Monoclinic Ba2PtPd from first principles

The starting structure is a calculated one from the Alexandria database (agm003628899).

How was it computed?
Structure relaxed by r2SCAN in the program VASP. Relaxed separately: PBEsol (VASP), the machine-learned potential PET-OMat-S and SG4 (VASP).

Computing times, on virtual CPUs of a shared Intel Xeon server
Method | k-points | One run
r2SCAN (VASP) | 4×5×3 | 4.3 min on 2 CPUs
PBEsol (VASP) | 4×5×3 | 3.4 min on 1 CPU
SG4 (VASP) | 4×5×3 | 3.6 min on 1 CPU
LAK (VASP) | 4×5×3 | 12 min on 1 CPU
HSE06 (VASP) | 3×3×2 | 3.6 min on 16 CPUs
PET-OMat-S | n/a | under 1 s on 1 CPU
One run is the wall time to compute the 8-atom cell from scratch, at fixed geometry with those k-points, plus any analysis of its bands, orbitals and charges, which differs between methods. Semilocal runs correct the energies, forces and stresses of HSE06 (VASP) for a coarse k-mesh, and a single run's time leaves them out.

SG4 is a GGA for solids, built on the semiclassical atom's expansion to fourth order.

Where are the atoms?
The crystal is monoclinic (P21/m). Its primitive cell in POSCAR format:
Ba2PtPd
1.0
6.2287 0 -0.0021
0 4.6784 0
-3.1079 0 8.2325
Pd Ba Pt
2 4 2
Direct
0.6456 0.75 0.2844
0.3544 0.25 0.7156
0.2038 0.75 0.4284
0.7962 0.25 0.5716
0.7133 0.75 0.933
0.2867 0.25 0.067
0.1442 0.75 0.7856
0.8558 0.25 0.2144

What does the calculation predict?
Property | r2SCAN | PBEsol | PET-OMat-S | SG4
Formation energy (eV/atom) | −0.732 | −0.613 | −0.619 | −0.540
Volume per atom (Å³) | 29.98 | 28.39 | 31.15 | 28.41
Bulk modulus (GPa) | n/a | n/a | 35 | 39
Shear modulus (GPa) | n/a | n/a | 15 | 17
Debye temperature from elasticity (K) | n/a | n/a | 148 | 154
Highest TO phonon at Γ (cm⁻¹) | n/a | 121 | 108 | 126

It has no band gap in r2SCAN.

What is known of its stability?
At 0 K, PBEsol finds no imaginary vibration at the zone centre.